Relaxed structures from a DFT study of interstitial P in Si2ON2 (Cmc21)

They can include metastable forms and reference structures, such as a clean host or a free molecule. Learned potentials proposed many of the starting structures, and made any amorphous part.

A periodic cell (N64O32PSi64, atomic moments summing to 0.6 μB), relaxed in r2SCAN:
161
Lattice="-8.8846 0 9.712 8.8846 0 9.712 -8.8846 11.0019 0" pbc="T T T"
N -6.384 7.557 0.752
Si -1.575 4.674 2.438
Si -6.035 7.428 2.43
Si -7.291 10.197 2.414
Si -2.956 1.932 2.459
O -8.885 9.929 2.601
O -4.464 7.117 2.669
N -2.026 0.671 3.178
N 2.025 0.672 3.178
N -2.515 3.437 3.179
N -6.956 6.189 3.187
N -6.416 8.931 3.184
Si -1.58 0.829 4.829
Si 1.579 0.83 4.829
Si -6.01 3.586 4.846
Si -1.575 6.336 4.835
Si -2.865 3.587 4.853
Si -7.314 6.326 4.864
Si -11.746 9.081 4.853
Si -6.023 9.082 4.853
O 0 1.131 5.028
O -4.44 3.904 5.107
O -8.884 6.65 5.12
O -4.448 9.407 5.094
N -6.375 2.068 5.59
N -2.463 2.084 5.604
N 2.462 2.085 5.604
N -6.939 4.815 5.616
N -1.945 4.831 5.602
N -6.388 7.569 5.61
N -2.503 7.571 5.6
N -10.828 10.327 5.607
N -6.941 10.328 5.607
Si -5.952 1.937 7.245
Si -2.813 1.934 7.275
Si 2.812 1.935 7.275
Si -7.309 4.657 7.29
Si -1.567 4.684 7.269
Si 1.567 4.685 7.269
Si -11.748 7.417 7.283
Si -6.021 7.418 7.284
Si -2.873 7.413 7.269
Si -10.452 10.172 7.276
Si -7.318 10.172 7.276
Si -1.591 10.172 7.275
O -4.386 1.637 7.499
O 4.385 1.638 7.498
O -8.885 4.327 7.528
O 0 4.372 7.507
O -4.446 7.102 7.525
O -8.885 9.833 7.515
N -6.782 0.644 8.007
N 6.78 0.643 8.007
N -1.918 0.681 8.039
N 1.917 0.681 8.04
N -6.358 3.422 8.041
N -2.447 3.429 8.04
N 2.447 3.431 8.04
N -10.83 6.168 8.043
N -6.939 6.169 8.043
N -1.95 6.18 8.034
N 1.949 6.181 8.034
N -11.37 8.927 8.032
N -6.398 8.928 8.032
N -2.479 8.909 8.034
Si -6.993 0.838 9.686
Si -1.57 0.831 9.717
Si 1.57 0.832 9.717
Si 6.992 0.837 9.685
Si -5.918 3.607 9.706
Si -2.824 3.598 9.707
Si 2.824 3.6 9.707
Si 5.917 3.607 9.706
Si -10.459 6.302 9.719
Si -7.31 6.303 9.719
Si -1.561 6.333 9.701
Si 1.561 6.334 9.701
Si -14.876 9.044 9.696
Si -2.893 9.043 9.696
Si -11.734 9.067 9.704
Si -6.035 9.068 9.704
O -4.371 4.055 9.901
O 4.372 4.057 9.901
O 0 6.714 9.931
O -13.31 9.384 9.929
O -4.459 9.385 9.928
O 0 1.168 9.982
P -8.886 1.83 10.045
O -8.884 6.617 9.966
N -6.049 2.049 10.458
N 6.046 2.048 10.457
N -2.515 2.072 10.468
N 2.515 2.073 10.468
N -10.834 4.781 10.468
N -6.935 4.781 10.468
N -1.875 4.817 10.465
N 1.875 4.818 10.465
N -11.382 7.555 10.462
N -6.387 7.556 10.463
N -2.501 7.556 10.464
N -15.751 10.317 10.46
N -10.822 10.318 10.463
N -6.947 10.319 10.463
N -2.019 10.317 10.46
O -8.888 2.279 11.501
Si -7.309 4.675 12.15
Si -1.556 4.683 12.146
Si 1.555 4.684 12.146
Si -11.775 7.428 12.134
Si -5.995 7.429 12.135
Si -2.85 7.427 12.142
Si -10.448 10.166 12.136
Si -7.322 10.167 12.136
Si -1.593 10.197 12.126
Si -5.929 1.932 12.172
Si -2.834 1.929 12.156
Si 2.834 1.93 12.156
O 0 4.342 12.434
O -4.421 7.117 12.381
O -8.885 9.798 12.378
O -4.378 1.6 12.526
O 4.377 1.601 12.527
O -8.884 4.564 12.492
N -1.885 0.689 12.885
N 1.884 0.69 12.884
N -6.369 3.438 12.891
N -2.487 3.449 12.891
N 2.488 3.45 12.891
N -10.882 6.183 12.893
N -6.887 6.184 12.893
N -1.929 6.188 12.898
N -11.401 8.942 12.883
N -6.368 8.944 12.883
N -2.467 8.93 12.896
Si -7.309 6.337 14.548
Si -1.563 0.827 14.568
Si 1.562 0.827 14.568
Si -6.019 3.588 14.565
Si -2.874 3.585 14.558
Si -1.57 6.326 14.576
Si -11.761 9.079 14.557
Si -6.007 9.08 14.558
O -4.445 3.904 14.819
O -8.885 6.673 14.781
O -4.436 9.407 14.806
O 0 1.165 14.861
N -2.51 2.067 15.303
N -6.94 4.832 15.314
N -1.945 4.814 15.328
N -6.382 7.572 15.312
N -2.497 7.568 15.322
N -10.818 10.311 15.308
N -6.951 10.312 15.308
Si -2.934 1.937 16.956
Si -1.576 4.657 17.002
Si -6.012 7.414 16.981
Si -7.294 10.173 16.987
O -4.439 7.102 17.237
O -8.885 9.966 17.264
N -6.403 8.911 17.745
N -2.527 3.421 17.753

A periodic cell (N64O32PSi64, charge +2, atomic moments summing to 0.6 μB), relaxed in r2SCAN:
161
Lattice="-8.8846 0 9.712 8.8846 0 9.712 -8.8846 11.0019 0" pbc="T T T"
N -6.438 7.534 0.771
Si -2.857 1.905 2.426
Si -1.583 4.662 2.432
Si -6.019 7.397 2.453
O -8.813 9.86 2.458
Si -7.245 10.193 2.48
O -4.444 7.087 2.627
N -1.901 0.67 3.168
N 1.975 0.697 3.202
N -2.503 3.418 3.181
N -6.944 6.173 3.192
N -6.347 8.934 3.185
Si -1.562 0.828 4.848
Si -6.005 3.58 4.848
Si -11.741 9.081 4.845
Si 1.582 0.838 4.887
Si -2.867 3.574 4.854
Si -7.314 6.319 4.868
Si -1.573 6.32 4.862
Si -5.999 9.073 4.881
O 0.01 1.155 5.099
O -4.437 3.9 5.112
O -8.879 6.66 5.114
O -4.435 9.416 5.116
N -6.384 2.068 5.599
N -2.494 2.061 5.605
N 2.512 2.079 5.618
N -6.942 4.808 5.614
N -1.936 4.809 5.612
N -6.376 7.561 5.609
N -2.507 7.56 5.606
N -10.815 10.32 5.605
N -6.942 10.315 5.608
Si -6.001 1.932 7.258
Si -2.866 1.921 7.276
Si 2.878 1.916 7.294
Si -7.318 4.667 7.285
Si -1.572 4.667 7.284
Si 1.565 4.658 7.286
Si -11.752 7.403 7.267
Si -6.013 7.411 7.286
Si -2.877 7.412 7.279
Si -10.445 10.18 7.27
Si -7.311 10.166 7.287
Si -1.581 10.165 7.283
O -4.44 1.585 7.527
O 4.446 1.581 7.54
O -8.885 4.333 7.544
O -0.002 4.335 7.542
O -4.445 7.082 7.533
O -8.884 9.843 7.537
N -6.944 0.686 8.021
N -1.95 0.675 8.043
N 1.937 0.678 8.034
N -6.387 3.42 8.046
N -2.498 3.424 8.04
N 2.505 3.428 8.038
N -10.83 6.176 8.04
N -6.943 6.173 8.04
N -1.946 6.177 8.036
N 1.938 6.173 8.039
N -11.373 8.924 8.027
N -6.389 8.923 8.033
N -2.509 8.926 8.03
Si -14.975 8.917 9.637
Si -1.566 0.845 9.707
Si 1.576 0.82 9.71
Si 7.282 0.804 9.705
Si -7.336 0.906 9.657
Si -11.756 3.568 9.709
Si -5.995 3.609 9.704
Si -2.858 3.582 9.712
Si 2.877 3.561 9.711
Si -10.442 6.29 9.707
Si -7.31 6.325 9.711
Si -1.59 6.322 9.708
Si 1.532 6.269 9.703
Si -11.617 9.015 9.69
Si -6.022 9.072 9.707
Si -2.893 9.065 9.701
O -8.881 1.038 9.999
O -0.002 1.136 9.967
O -4.432 3.901 9.966
O 4.444 3.892 9.964
O -8.882 6.647 9.961
O -0.015 6.648 9.957
O -13.337 9.351 9.959
O -4.455 9.403 9.953
P -4.815 0.036 10.412
N -6.359 2.061 10.486
N -2.506 2.066 10.482
N 2.507 2.054 10.463
N 6.403 2.062 10.464
N -10.829 4.802 10.469
N -6.947 4.808 10.471
N -1.935 4.811 10.471
N 1.94 4.795 10.469
N -11.372 7.542 10.469
N -6.38 7.56 10.461
N -2.511 7.562 10.46
N -10.891 10.337 10.476
N -6.955 10.308 10.456
N -1.972 10.307 10.45
N -15.483 10.42 10.474
Si 2.887 1.908 12.135
Si -7.334 4.701 12.145
Si -1.553 4.686 12.145
Si 1.581 4.655 12.146
Si -6.008 7.431 12.135
Si -2.858 7.425 12.138
Si -7.322 10.172 12.128
Si -1.548 10.169 12.104
Si -6.028 1.993 12.205
Si -2.843 1.965 12.171
Si -11.748 7.408 12.152
Si -10.473 10.178 12.161
O 4.457 1.568 12.381
O -8.895 4.349 12.384
O 0.012 4.342 12.388
O -4.434 7.124 12.401
O -8.903 9.852 12.359
O -4.442 1.734 12.455
N -1.966 0.682 12.903
N 1.938 0.68 12.882
N 2.522 3.425 12.887
N -6.417 3.472 12.923
N -2.469 3.454 12.913
N -10.831 6.175 12.899
N -6.95 6.201 12.89
N -1.927 6.191 12.895
N -11.406 8.932 12.89
N -6.394 8.938 12.885
N -2.438 8.928 12.894
Si 1.57 0.834 14.55
Si -6.004 9.085 14.549
Si -1.574 0.831 14.578
Si -6.012 3.602 14.591
Si -2.864 3.59 14.58
Si -7.323 6.332 14.561
Si -1.563 6.327 14.57
Si -11.752 9.073 14.576
O 0 1.152 14.809
O -4.438 3.921 14.812
O -8.889 6.661 14.818
O -4.431 9.406 14.792
N -2.503 2.071 15.325
N -6.947 4.83 15.333
N -1.934 4.822 15.331
N -6.38 7.569 15.302
N -2.501 7.567 15.315
N -10.818 10.314 15.32
N -6.939 10.322 15.311
Si -2.873 1.921 16.996
Si -1.569 4.664 16.999
Si -6.021 7.383 16.958
Si -7.336 10.179 16.962
O -4.447 7.121 17.258
O -8.888 9.845 17.263
N -1.932 0.682 17.743
N -2.503 3.429 17.749
N -6.417 8.911 17.719

A periodic cell (N32O16PSi32, charge -3), relaxed in r2SCAN:
81
Lattice="8.8846 -5.5009 0 -8.8846 -5.5009 0 0 -5.5009 -9.712" pbc="T T T"
Si -1.577 -10.21 -9.709
Si 1.609 -10.209 -9.709
Si -1.31 -15.564 -9.636
Si 1.341 -15.564 -9.637
O -4.456 -12.626 -9.504
O 4.488 -12.629 -9.504
O 0.016 -9.919 -9.491
N -6.981 -11.699 -8.968
N -1.972 -11.71 -8.953
N 2.004 -11.71 -8.953
N 7.012 -11.698 -8.967
N -2.468 -8.948 -8.951
N 2.5 -8.948 -8.952
N -2.551 -14.47 -8.919
N -6.303 -8.969 -8.92
O 0.016 -15.632 -8.436
Si -1.567 -11.86 -7.295
Si 1.598 -11.86 -7.296
Si -5.978 -9.11 -7.278
Si -2.834 -9.077 -7.282
Si 2.865 -9.077 -7.283
Si 6.009 -9.11 -7.277
Si -1.494 -6.313 -7.314
Si 1.524 -6.313 -7.315
O 0.016 -12.156 -7.065
O -4.399 -9.393 -6.977
O 4.43 -9.393 -6.977
O 0.015 -6.77 -6.863
N -2.464 -13.101 -6.518
N 2.495 -13.1 -6.518
N -6.853 -10.366 -6.5
N 6.884 -10.366 -6.5
N -1.937 -10.35 -6.537
N 1.968 -10.35 -6.538
N -2.466 -7.574 -6.537
N 2.497 -7.573 -6.538
Si -1.56 -10.198 -4.861
Si 1.592 -10.198 -4.862
Si -6.033 -7.451 -4.85
Si -2.864 -7.46 -4.872
Si 2.896 -7.46 -4.873
Si -1.569 -4.725 -4.866
Si 1.6 -4.725 -4.867
Si 6.065 -7.451 -4.85
O 0.016 -9.874 -4.7
O 0.016 -4.448 -4.664
O -4.448 -7.162 -4.632
O 4.48 -7.161 -4.633
N -1.919 -11.705 -4.106
N 1.951 -11.705 -4.107
N -2.482 -8.964 -4.107
N 2.515 -8.963 -4.108
N -6.447 -8.945 -4.098
N 6.478 -8.946 -4.097
N -1.985 -6.207 -4.093
N 2.016 -6.208 -4.093
Si -2.885 -9.138 -2.416
Si 2.916 -9.137 -2.417
Si -1.591 -6.36 -2.428
Si 1.621 -6.359 -2.429
Si -7.265 -6.29 -2.395
Si 7.297 -6.29 -2.394
Si -2.791 -3.581 -2.429
Si 2.823 -3.581 -2.429
O -4.491 -9.3 -2.288
O 4.522 -9.298 -2.286
O 0.015 -6.431 -2.304
O 0.016 -12.036 -2.228
N -6.49 -7.636 -1.651
N -2.543 -7.582 -1.695
N 2.572 -7.582 -1.695
N 6.523 -7.637 -1.651
N -1.979 -4.868 -1.652
N 2.01 -4.867 -1.653
N -2.27 -10.476 -1.612
N 2.3 -10.475 -1.614
P 0.015 -8.948 -1.172
Si -2.873 -7.488 0
Si 2.904 -7.488 0
Si -2.804 -1.901 -0.004
Si 2.836 -1.901 -0.005

A periodic cell (N32O16PSi32, charge +3), relaxed in r2SCAN:
81
Lattice="8.8846 -5.5009 0 -8.8846 -5.5009 0 0 -5.5009 -9.712" pbc="T T T"
Si -7.313 -10.252 -9.71
O 0.004 -9.64 -9.575
O 0.002 -15.535 -9.389
O -4.341 -12.522 -9.448
O 4.346 -12.524 -9.446
N -1.576 -11.754 -9.091
N 1.58 -11.755 -9.092
N -2.443 -14.451 -8.953
N 2.446 -14.452 -8.953
N -2.585 -8.947 -8.967
N 2.593 -8.948 -8.966
N -6.855 -11.708 -8.935
N 6.859 -11.706 -8.936
Si -6.017 -9.115 -7.276
Si -2.889 -9.079 -7.272
Si 2.893 -9.081 -7.27
Si 6.022 -9.114 -7.276
Si -1.569 -6.345 -7.282
Si 1.573 -6.346 -7.282
Si -1.549 -11.856 -7.221
Si 1.555 -11.858 -7.222
O 0.002 -6.684 -7.096
O 0.002 -12.283 -7.018
O -4.449 -9.439 -7.038
O 4.454 -9.44 -7.035
N -2.55 -13.06 -6.567
N 2.554 -13.061 -6.566
N -1.924 -10.334 -6.575
N 1.929 -10.336 -6.574
N -6.961 -10.33 -6.516
N 6.967 -10.329 -6.517
N -2.484 -7.587 -6.52
N 2.488 -7.588 -6.52
Si -1.566 -10.196 -4.872
Si 1.571 -10.196 -4.871
Si -5.952 -7.412 -4.867
Si -2.827 -7.432 -4.852
Si 2.832 -7.434 -4.852
Si 5.957 -7.411 -4.868
Si -1.553 -4.642 -4.85
Si 1.559 -4.643 -4.849
O 0.003 -9.885 -4.647
O -4.388 -7.067 -4.588
O 4.394 -7.068 -4.588
O 0.003 -4.274 -4.564
N -1.959 -11.699 -4.122
N 1.964 -11.701 -4.122
N -6.325 -8.937 -4.124
N -2.47 -8.948 -4.115
N 2.475 -8.949 -4.114
N 6.331 -8.936 -4.124
N -1.849 -6.195 -4.082
N 1.854 -6.197 -4.083
Si -2.807 -9.129 -2.452
Si 2.812 -9.131 -2.451
Si -2.952 -3.537 -2.459
Si 2.956 -3.539 -2.458
Si -7.321 -6.369 -2.448
Si 7.324 -6.368 -2.448
Si -1.66 -6.268 -2.412
Si 1.666 -6.269 -2.413
O -4.377 -9.381 -2.156
O 4.382 -9.385 -2.158
O -8.883 -6.759 -2.223
N -1.887 -10.348 -1.682
N 1.891 -10.349 -1.681
N -6.324 -7.557 -1.672
N -2.4 -7.609 -1.67
N 2.406 -7.61 -1.669
N 6.326 -7.556 -1.672
O 0.004 -6.487 -1.718
N -2.017 -4.78 -1.685
N 2.025 -4.783 -1.683
Si -1.558 -4.516 -0.065
Si 1.566 -4.516 -0.063
Si -2.846 -7.504 -0.032
Si 2.85 -7.505 -0.03
P 0 -7.134 -0.038
Si 7.317 -4.75 0.001
Si -2.951 -1.902 -0.002
Si 2.955 -1.903 -0.003

A periodic cell (N32O16PSi32, charge +3), relaxed in r2SCAN:
81
Lattice="8.8846 -5.5009 0 -8.8846 -5.5009 0 0 -5.5009 -9.712" pbc="T T T"
Si -1.511 -10.151 -9.709
Si -7.367 -10.147 -9.71
O -4.439 -12.496 -9.498
O -0.065 -15.288 -9.421
O 4.447 -12.728 -9.406
O 0.072 -9.791 -9.419
P 4.445 -9.902 -9.138
N -6.998 -11.687 -8.958
N -1.883 -11.689 -8.958
N 2.736 -8.983 -9.031
N 6.154 -8.987 -9.032
N 2.438 -14.437 -8.936
N 2.025 -11.66 -8.941
N 6.873 -11.667 -8.941
N -2.429 -8.939 -8.935
O 4.445 -9.555 -7.385
Si 1.579 -11.86 -7.272
Si -1.556 -11.8 -7.27
Si -6.007 -9.079 -7.277
Si -2.869 -9.081 -7.276
Si -1.571 -6.361 -7.272
Si 1.563 -6.294 -7.27
Si 2.752 -9.058 -7.227
Si 6.136 -9.062 -7.227
O 0.005 -12.179 -7.052
O -4.438 -9.425 -7.082
O 0.003 -6.671 -7.044
N -2.523 -13.061 -6.539
N 2.526 -13.063 -6.517
N -6.933 -10.314 -6.515
N -1.943 -10.317 -6.515
N 1.909 -10.315 -6.523
N 6.978 -10.319 -6.521
N -2.516 -7.566 -6.516
N 2.53 -7.555 -6.54
Si -1.597 -10.163 -4.84
Si 1.528 -10.165 -4.822
Si -5.995 -7.399 -4.842
Si -2.88 -7.401 -4.841
Si 2.875 -7.423 -4.829
Si 6.018 -7.425 -4.828
Si -1.522 -4.666 -4.822
Si 1.604 -4.66 -4.84
O -0.031 -9.807 -4.584
O 4.447 -7.109 -4.626
O -4.437 -7.017 -4.583
O 0.038 -4.305 -4.588
N -1.94 -11.689 -4.105
N 1.902 -11.687 -4.106
N -6.312 -8.935 -4.094
N -2.566 -8.939 -4.094
N 2.506 -8.944 -4.107
N 6.385 -8.946 -4.105
N -1.892 -6.188 -4.105
N 1.948 -6.186 -4.107
Si -2.865 -9.054 -2.424
Si 2.883 -9.106 -2.425
Si 1.606 -6.355 -2.439
Si 7.285 -6.358 -2.437
Si -7.366 -6.312 -2.439
Si -1.512 -6.316 -2.437
Si -2.875 -3.608 -2.424
Si 2.87 -3.549 -2.424
O 4.446 -9.477 -2.18
O -0.036 -12.152 -2.141
O 0.043 -6.653 -2.14
O -4.44 -9.314 -1.963
N -1.988 -10.337 -1.684
N 1.9 -10.312 -1.665
N -2.454 -7.554 -1.68
N 2.537 -7.582 -1.676
N 6.359 -7.587 -1.674
N -6.423 -7.548 -1.681
N -1.895 -4.815 -1.663
N 1.991 -4.832 -1.686
Si -6.007 -7.289 -0.064
Si -2.872 -7.291 -0.064
Si 1.57 -4.731 -0.057
Si 7.321 -4.734 -0.054
Si 2.876 -7.475 -0.002
Si -2.867 -1.977 -0.001

A periodic cell (N32O16PSi32, charge -2, atomic moments summing to 0.5 μB), relaxed in r2SCAN:
81
Lattice="8.8846 -5.5009 0 -8.8846 -5.5009 0 0 -5.5009 -9.712" pbc="T T T"
Si 2.88 -12.936 -9.698
Si 1.678 -10.137 -9.695
Si 2.893 -7.34 -9.683
O -0.043 -15.372 -9.597
O 4.488 -12.726 -9.521
O -4.388 -12.582 -9.526
O 0.093 -9.869 -9.497
N -2.497 -14.427 -8.988
N -1.837 -11.695 -9.012
N 6.89 -11.665 -9
N -6.971 -11.64 -8.963
N -2.297 -8.898 -9.021
N 2.355 -14.355 -8.937
N 2.09 -11.607 -8.948
N 2.542 -8.859 -8.936
P -4.407 -10.455 -7.494
Si -2.718 -9.161 -7.352
Si -1.426 -11.824 -7.331
Si 1.685 -11.773 -7.294
Si 6.062 -9.056 -7.305
Si 2.885 -8.98 -7.263
Si -1.627 -6.368 -7.334
Si 1.442 -6.288 -7.303
Si -6.098 -9.144 -7.165
O 0.127 -12.203 -7.13
O -0.088 -6.852 -7.15
O 4.474 -9.274 -7.016
N -2.355 -13.066 -6.568
N 2.585 -12.99 -6.581
N -1.607 -10.272 -6.577
N 6.943 -10.348 -6.57
N -2.584 -7.599 -6.583
N 1.507 -4.743 -6.642
N 1.976 -10.241 -6.536
N 2.47 -7.475 -6.525
O -5.51 -9.389 -5.446
Si -1.418 -10.165 -4.88
Si -5.966 -7.625 -4.884
Si -2.892 -7.475 -4.891
Si 6.113 -7.425 -4.908
Si 2.942 -7.338 -4.873
Si -1.517 -4.726 -4.894
Si 1.695 -4.551 -4.894
Si 1.695 -10.152 -4.839
O 4.543 -7.106 -4.69
O 0.023 -4.543 -4.565
O 0.122 -9.828 -4.507
O -4.424 -7.172 -4.501
N -1.847 -11.686 -4.157
N -2.417 -8.964 -4.153
N 6.452 -8.948 -4.157
N -1.965 -6.224 -4.152
N 2.1 -11.637 -4.128
N 2.576 -8.853 -4.116
N 2.116 -6.069 -4.091
N -6.922 -8.667 -3.833
Si -2.899 -9.077 -2.506
Si -1.518 -6.353 -2.501
Si -7.239 -6.289 -2.485
Si 1.656 -6.266 -2.455
Si 7.359 -6.313 -2.475
Si -2.804 -3.587 -2.487
O -4.499 -9.307 -2.367
Si 2.922 -9.031 -2.44
Si 2.772 -3.471 -2.407
O 0.068 -6.635 -2.276
O 0.05 -12.048 -2.207
O 4.505 -9.372 -2.213
N -2.034 -10.34 -1.717
N 2.001 -10.271 -1.692
N -2.441 -7.59 -1.715
N 6.462 -7.581 -1.734
N 2.545 -7.526 -1.68
N -1.885 -4.839 -1.73
N -6.364 -7.482 -1.606
N 2.018 -4.797 -1.629
Si -1.466 -4.682 -0.068
Si 7.271 -4.677 -0.057
Si -2.819 -1.953 -0.061
Si -2.818 -7.41 -0.043
Si -7.324 -4.621 -0.024

A periodic cell (N32O16PSi32, atomic moments summing to 0.6 μB), relaxed in r2SCAN:
81
Lattice="8.8846 -5.5009 0 -8.8846 -5.5009 0 0 -5.5009 -9.712" pbc="T T T"
Si -2.881 -12.913 -9.68
Si -1.571 -10.224 -9.68
Si 7.305 -10.159 -9.701
Si -7.315 -10.099 -9.693
Si -2.802 -7.441 -9.702
Si 2.854 -7.369 -9.694
O -0.012 -15.296 -9.484
O -4.458 -12.595 -9.465
O 4.518 -12.627 -9.487
O 0.012 -9.923 -9.461
N -2.543 -14.455 -8.954
N 6.985 -11.684 -8.952
N 2.161 -11.565 -8.969
N 2.493 -14.36 -8.939
N -2.022 -11.672 -8.899
N -6.937 -11.612 -8.941
N -2.448 -8.935 -8.948
N 2.439 -8.855 -8.94
O 0.083 -12.299 -7.619
Si 1.611 -11.802 -7.366
Si -2.854 -9.079 -7.291
Si 2.818 -9.051 -7.278
Si 5.953 -9.106 -7.292
Si -6.012 -9.028 -7.27
Si -1.56 -6.325 -7.272
Si 1.582 -6.278 -7.27
Si -1.473 -11.868 -7.212
O -4.437 -9.366 -7.039
O 4.38 -9.45 -7.034
O 0.015 -6.623 -7.011
N -2.61 -13.074 -6.556
N 2.492 -13.014 -6.507
N -6.946 -10.265 -6.513
N -1.894 -10.296 -6.542
N 1.844 -10.284 -6.531
N 6.912 -10.32 -6.52
N -2.48 -7.572 -6.524
N 2.514 -7.524 -6.516
P -0.395 -12.535 -5.078
Si -1.5 -10.152 -4.887
Si -2.86 -7.456 -4.852
Si 5.96 -7.491 -4.867
Si 1.579 -10.119 -4.834
Si -6.004 -7.379 -4.841
Si 2.878 -7.374 -4.842
Si -1.598 -4.713 -4.844
Si 1.562 -4.645 -4.838
O -4.426 -7.128 -4.606
O 4.45 -7.038 -4.554
O -0.022 -4.483 -4.563
O 0.026 -9.729 -4.474
N -1.858 -11.746 -4.107
N 2.06 -11.586 -4.051
N -2.5 -8.977 -4.103
N 6.336 -8.981 -4.091
N -6.434 -8.873 -4.092
N 2.533 -8.885 -4.098
N -1.964 -6.216 -4.08
N 1.983 -6.136 -4.083
Si -2.876 -9.078 -2.425
Si 2.89 -9.029 -2.418
Si -1.564 -6.35 -2.413
Si -7.258 -6.258 -2.4
Si 1.584 -6.288 -2.42
Si 7.346 -6.334 -2.363
Si -2.857 -3.604 -2.401
Si 2.857 -3.529 -2.428
O 0.044 -12.084 -2.177
O -4.457 -9.377 -2.205
O 0.018 -6.653 -2.188
O 4.451 -9.373 -2.141
N -1.974 -10.336 -1.664
N 6.452 -7.597 -1.663
N -6.378 -7.522 -1.657
N 2.532 -7.515 -1.672
N -1.942 -4.845 -1.654
N 1.932 -4.765 -1.684
N 1.959 -10.253 -1.647
N -2.482 -7.589 -1.647
Si 2.939 -7.376 -0.01
Si 1.597 -4.632 -0.008

A periodic cell (N32O16PSi32, atomic moments summing to 0.6 μB), relaxed in r2SCAN:
81
Lattice="8.8846 -5.5009 0 -8.8846 -5.5009 0 0 -5.5009 -9.712" pbc="T T T"
Si 2.897 -12.956 -9.685
Si -3.127 -12.823 -9.697
Si -7.32 -10.181 -9.685
Si 1.553 -10.247 -9.679
Si 2.784 -7.487 -9.55
O -0.002 -15.279 -9.509
O 4.47 -12.599 -9.487
O -0.02 -9.952 -9.475
N -2.573 -14.402 -9.043
N -2.035 -11.672 -8.991
N 6.971 -11.652 -9.01
N -2.484 -8.928 -9.015
N 2.526 -14.469 -8.934
O -4.604 -12.789 -8.908
N -7.032 -11.696 -8.915
N 1.959 -11.739 -8.924
N 2.382 -9.003 -8.876
Si 5.965 -9.067 -7.354
Si 1.554 -11.882 -7.261
Si -1.599 -11.842 -7.34
Si -5.992 -9.11 -7.264
Si -2.843 -9.076 -7.337
Si -1.562 -6.3 -7.335
Si 2.845 -9.136 -7.236
Si 1.564 -6.345 -7.23
O -0.031 -12.188 -7.091
O 4.421 -9.46 -7.017
O -4.41 -9.392 -7.049
O -0.011 -6.617 -6.987
N -2.527 -13.07 -6.574
N -1.912 -10.318 -6.582
N 6.946 -10.285 -6.6
N -2.461 -7.567 -6.605
N 2.449 -13.13 -6.496
N -6.878 -10.357 -6.485
N 1.948 -10.393 -6.476
N 2.452 -7.622 -6.488
Si -1.545 -10.195 -4.913
Si -2.829 -7.428 -4.94
Si 6.022 -7.432 -4.901
Si -1.541 -4.659 -4.933
Si 1.599 -10.216 -4.811
Si 2.878 -7.452 -4.839
Si -5.992 -7.449 -4.848
O -4.41 -7.126 -4.776
Si 1.612 -4.681 -4.824
O 0.021 -9.897 -4.589
O 4.452 -7.12 -4.62
O 0.031 -4.345 -4.641
N -2.486 -8.949 -4.182
N -1.873 -6.194 -4.192
N -1.929 -11.694 -4.144
N 2.511 -8.958 -4.067
N 6.415 -8.938 -4.148
N 1.988 -6.192 -4.074
N 2.012 -11.713 -4.041
N -6.361 -8.939 -4.042
Si -2.827 -9.117 -2.515
Si -1.465 -6.303 -2.526
Si 7.356 -6.321 -2.472
Si -2.814 -3.546 -2.474
Si 2.901 -9.09 -2.401
Si -7.269 -6.361 -2.377
Si 1.636 -6.351 -2.409
Si 2.891 -3.603 -2.369
O 0.034 -12.154 -2.201
O -4.397 -9.396 -2.18
O 4.494 -9.29 -2.169
O 0.062 -6.674 -2.202
P -4.002 -6.5 -1.863
N -2.41 -7.577 -1.783
N -1.894 -10.304 -1.731
N 6.436 -7.549 -1.708
N -1.854 -4.795 -1.75
N 2.022 -10.36 -1.629
N 2.504 -7.603 -1.638
N 1.993 -4.86 -1.628
N -6.422 -7.631 -1.545
Si -1.591 -4.697 -0.042
Si 7.304 -4.613 -0.041
Si -2.838 -1.905 -0.04
